Orthorhombic UPb2 from first principles

This crystal was built from UGe2 (Cmmm) by replacing Ge by Pb.

Method
Structure relaxed by PBEsol in our DFT code. Also run on that structure: the hybrid HSE06 (our DFT code).

Computing times, on virtual CPUs of a shared AMD EPYC server
Method | k-points | One run
PBEsol (our DFT code) | 9×8×9 | 2.6 min on 2 CPUs
r2SCAN (VASP) | 9×8×9 | not given
r2SCAN+SOC (VASP) | 9×8×9 | not given
TASK (VASP) | 9×8×9 | not given
HSE06 (our DFT code) | 7×7×7 | 9.4 min on 16 CPUs
One run is the wall time to compute the 6-atom cell from scratch, at fixed geometry with those k-points, plus any analysis of its bands, orbitals and charges, which differs between methods.

In compounds of U, Np and Pu the orbital moment opposes the spin and is usually the larger, so a spin moment doesn't compare with a measured moment. Several 5f metals to which DFT gives moments, such as δ-Pu and UAl2, really have no magnetic order. Spin-orbit coupling is strong in a 5f shell, and a method leaves it out unless its name or settings say otherwise. Spin-orbit coupling splits 5f bands by about 1 eV, so the gaps, masses and densities of states of a method without it are rough. PBEsol: Without a Hubbard U, the 5f levels lie too near the Fermi level, and PBEsol's volumes for magnetic 5f compounds are typically 4 to 5% below the measured ones. HSE06: A partly filled 5f shell can settle in one of several states, which need not be the lowest, nor the same in every cell. HSE06 tends to make a metal's bands too wide and its moments too large, so a GGA is often nearer to measurement. The density of states is a broadened average over interpolated bands, and can be 20% or more from the value at the Fermi level itself. Bulk UPb2 was computed with parallel spins. At its relaxed geometry under PBEsol, the lower of two antiparallel starts ends within 15 meV per magnetic atom, so the true order is left open.

Properties
Property | PBEsol | HSE06
Formation energy (eV/atom) | 0.258 | n/a
Spin moment per atom (μB) | 0.90 | 1.00
Volume per atom (Å³) | 26.32 | n/a
Density of states at E_F (states/eV per atom) | 2.21 | 0.48

It has no band gap in PBEsol, and the states at the Fermi level are mainly U f. It has none in HSE06 either. The machine-learned potential PET-OMat-S disagrees on the volume per atom, giving 28.23 Å³.

Stability
At 0 K, the machine-learned potential PET-OMat-S finds no imaginary vibration in a supercell of 48 atoms. In PBEsol it is unstable against its elements.

Structure
data_UPb2
_symmetry_space_group_name_H-M 'Cmmm'
_symmetry_Int_Tables_number 65
_cell_length_a 4.482
_cell_length_b 14.758
_cell_length_c 4.775
_cell_angle_alpha 90
_cell_angle_beta 90
_cell_angle_gamma 90
loop_
_atom_site_label
_atom_site_fract_x
_atom_site_fract_y
_atom_site_fract_z
Pb1 0 0.5 0.5
Pb2 0 0 0
Pb3 0 0.3266 0
U1 0 0.16 0.5